Relaxed structures: AgInOSe

In AgInOSe, every Se atom was replaced by S or Te. Each began in the structure of AgInOSe, and the atoms and the lattice relaxed within its symmetry.

AgInOS (P3m1), unstable to distortion according to a learned potential, relaxed in PBE (VASP):
{"group": "P3m1", "cell": {"a": 3.786, "c": 6.525}, "sites": [["Ag", "1a", 0, 0, 0.5238], ["In", "1c", "2/3", "1/3", 0.9771], ["O", "1a", 0, 0, 0.8994], ["S", "1c", "2/3", "1/3", 0.3604]]}

AgInOTe (P3m1), held on the lattice of AgInOSe, relaxed in PBE (VASP):
{"group": "P3m1", "cell": {"a": 3.775, "c": 6.952}, "sites": [["Ag", "1a", 0, 0, 0.5762], ["In", "1c", "2/3", "1/3", 0.9361], ["O", "1a", 0, 0, 0.9028], ["Te", "1c", "2/3", "1/3", 0.3455]]}
